Tetragonal Li2CaSrH6 from first principles

This crystal was derived from Li2BaSrF6 (P4/mmm; itself made from LiBaH3 by substitution) by replacing F by H, then replacing Ba by Ca.

Method
We optimised the atoms and lattice with plane-wave PBEsol in VASP, keeping the symmetry. We then ran rSCAN (GPAW) on the result. For comparison we relaxed it with the machine-learned potential PET-OMat-S and PBE (GPAW).

Computing times, on virtual CPUs of a shared server
Method | k-points | One run
PBEsol (VASP) | 8×8×4 | not given
PBE (GPAW) | 8×8×4 | 75 s on 2 CPUs
rSCAN (GPAW) | 8×8×4 | 1.8 min on 2 CPUs
PET-OMat-S | n/a | under 1 s on 1 CPU
One run is the wall time to compute the 10-atom cell from scratch, at fixed geometry with those k-points, plus any analysis of its bands, orbitals and charges, which differs between methods.

Structure
The crystal is tetragonal (P4/mmm). Its primitive cell in POSCAR format:
Li2CaSrH6
1.0
3.6673 0 0
0 3.6673 0
0 0 7.3436
Li H Sr Ca
2 6 1 1
Direct
0.5 0.5 0.2416
0.5 0.5 0.7584
0 0.5 0.2404
0.5 0 0.2404
0.5 0.5 0
0 0.5 0.7596
0.5 0 0.7596
0.5 0.5 0.5
0 0 0.5
0 0 0

Li has 6 H at 1.77 to 1.90 Å.

Properties
Property | PBEsol | PET-OMat-S | rSCAN | PBE
Band gap (eV) | 1.31 | n/a | 2.06 | 1.57
Formation energy (eV/atom) | −0.549 | −0.508 | n/a | −0.482
Volume per atom (Å³) | 9.88 | 10.26 | n/a | 10.33
Bulk modulus (GPa) | 48 | 44 | n/a | n/a
Shear modulus (GPa) | 53 | 49 | n/a | n/a
Highest TO phonon at Γ (cm⁻¹) | 1339 | 1307 | n/a | n/a

In PBEsol the gap is nearly direct; the valence edge is mainly H s; the conduction edge is mainly Ca d and Sr d.

Stability
At 0 K, PBEsol finds no imaginary vibration at the zone centre, though PET-OMat-S finds it unstable, with imaginary vibration in a supercell of 40 atoms (down to 199i cm⁻¹).